Relaxed structures: TiO2

Shear strain was applied to TiO2 between [001] and [010]. The strain is the decrease of the right angle between them, in hundredths of a radian. Only the atoms relaxed in the strained cells.

TiO2 (Pbca), +1.12% shear strain between [001] and [010], relaxed in r2SCAN (VASP):
{"group": "P2_1/c", "cell": {"a": 5.458, "b": 5.153, "c": 9.194, "beta": 90.64}, "sites": [["O", "4e", 0.1102, 0.035, 0.7301], ["O", "4e", 0.1492, 0.6823, 0.5102], ["O", "4e", 0.3502, 0.1824, 0.5103], ["O", "4e", 0.3899, 0.5352, 0.7304], ["Ti", "4e", 0.0976, 0.1379, 0.1305], ["Ti", "4e", 0.4031, 0.6386, 0.1273]]}

TiO2 (Pbca), +1.12% shear strain between [001] and [010], relaxed in PBEsol (Quantum ESPRESSO):
{"group": "P2_1/c", "cell": {"a": 5.443, "b": 5.121, "c": 9.173, "beta": 90.64}, "sites": [["O", "4e", 0.1093, 0.0354, 0.7299], ["O", "4e", 0.1481, 0.6843, 0.5103], ["O", "4e", 0.3512, 0.1843, 0.5102], ["O", "4e", 0.391, 0.5354, 0.7301], ["Ti", "4e", 0.0958, 0.1373, 0.1306], ["Ti", "4e", 0.405, 0.6385, 0.1272]]}

TiO2 (Pbca), +2.25% shear strain between [001] and [010], relaxed in r2SCAN (VASP):
{"group": "P2_1/c", "cell": {"a": 5.458, "b": 5.153, "c": 9.195, "beta": 91.29}, "sites": [["O", "4e", 0.1102, 0.035, 0.7299], ["O", "4e", 0.1488, 0.6822, 0.5103], ["O", "4e", 0.35, 0.1825, 0.5103], ["O", "4e", 0.3901, 0.5354, 0.7306], ["Ti", "4e", 0.0977, 0.1372, 0.1322], ["Ti", "4e", 0.4036, 0.6388, 0.1258]]}

TiO2 (Pbca), +2.25% shear strain between [001] and [010], relaxed in PBEsol (Quantum ESPRESSO):
{"group": "P2_1/c", "cell": {"a": 5.444, "b": 5.121, "c": 9.173, "beta": 91.29}, "sites": [["O", "4e", 0.1095, 0.0356, 0.7299], ["O", "4e", 0.1475, 0.6843, 0.5104], ["O", "4e", 0.351, 0.1844, 0.5103], ["O", "4e", 0.3911, 0.5356, 0.7303], ["Ti", "4e", 0.0961, 0.1364, 0.1324], ["Ti", "4e", 0.4055, 0.6389, 0.1255]]}

TiO2 (Pbca), +3.38% shear strain between [001] and [010], relaxed in r2SCAN (VASP):
{"group": "P2_1/c", "cell": {"a": 5.459, "b": 5.153, "c": 9.195, "beta": 91.94}, "sites": [["O", "4e", 0.11, 0.0352, 0.7298], ["O", "4e", 0.1483, 0.6821, 0.5103], ["O", "4e", 0.3498, 0.1826, 0.5102], ["O", "4e", 0.3904, 0.5355, 0.7307], ["Ti", "4e", 0.0978, 0.1365, 0.1339], ["Ti", "4e", 0.4042, 0.639, 0.1242]]}

TiO2 (Pbca), +3.38% shear strain between [001] and [010], relaxed in PBEsol (Quantum ESPRESSO):
{"group": "P2_1/c", "cell": {"a": 5.444, "b": 5.121, "c": 9.174, "beta": 91.94}, "sites": [["O", "4e", 0.1094, 0.0358, 0.7299], ["O", "4e", 0.1469, 0.6843, 0.5105], ["O", "4e", 0.3508, 0.1844, 0.5102], ["O", "4e", 0.3915, 0.5357, 0.7303], ["Ti", "4e", 0.0962, 0.1354, 0.1342], ["Ti", "4e", 0.4061, 0.6392, 0.1239]]}
